Crystal record: ZrAg2In (P2/m)

The starting structure is a calculated one from the Alexandria database (agm003869928).

Structure relaxed by PBEsol in our DFT code. Relaxed separately: the hybrid HSE06 (our DFT code).

Computing times, on virtual CPUs of a shared AMD EPYC server
Method | k-points | One run
PBEsol (our DFT code) | 12×7×6 | 32 s on 1 CPU
r2SCAN (our DFT code) | 12×7×6 | 28 s on 1 CPU
HSE06 (our DFT code) | 10×6×5 | 59 s on 2 CPUs
One run is the wall time to compute the 4-atom cell from scratch, at fixed geometry with those k-points, plus any analysis of its bands, orbitals and charges, which differs between methods.

The plasma energy is the unscreened one, from the bands' slopes on the Fermi surface, which was sampled on a fine grid of its own, and not on the k-mesh. It is not the plasmon's energy, which is shifted by transitions between bands. Among metals that have been measured, Drude fits to optical data mostly come within 10% of such values for simple and noble metals. They are up to about 40% lower for transition metals and their compounds, and lower still for strongly correlated ones. The mean over directions is a root mean square. The product ρλ of resistivity and mean free path follows from the Fermi surface alone, which was sampled on a fine grid of its own, and not on the k-mesh. It assumes one mean free path λ for all electrons, and gives neither ρ nor λ by itself. The smaller it is, the less resistivity a thin film's or wire's surfaces add. As a guide to real films it is rough: among metals that have been measured, fits to resistivity against thickness match it for some, and are larger for most, at times tenfold. The mean over directions is a harmonic one. HSE06 tends to make a metal's bands too wide and its moments too large, so a GGA is often nearer to measurement.

The crystal is monoclinic (P2/m). Its primitive cell in JSON:
{"lattice_angstrom": [[2.9173, 0.0, 0.0159], [0.0, 4.7219, 0.0], [-0.1379, 0.0, 5.6773]], "species": ["Zr", "Ag", "Ag", "In"], "fractional": [[0.0, 0.5, 0.0], [0.4792, 0.0, 0.7619], [0.5208, 0.0, 0.2381], [0.5, 0.5, 0.5]]}

At 0 K, PBEsol finds almost no stiffness against one strain, though HSE06 finds no imaginary vibration at the zone centre. r2SCAN in our DFT code relaxes the crystal into a higher symmetry, or very nearly so.

Property | Method and value
Formation energy (eV/atom) | PBEsol gives −0.121, HSE06 gives −0.096
Volume per atom (Å³) | PBEsol gives 19.55, HSE06 gives 20.27
Drude plasma energy (mean over directions), in eV | PBEsol gives 4.90
Resistivity times mean free path, ρλ (mean over directions), in 10⁻¹⁶ Ω m² | PBEsol gives 14.0

It has no band gap in PBEsol. It has none in HSE06 either. Local-orbital vdW-DF in the program SIESTA disagrees on the volume per atom, giving 21.78 Å³.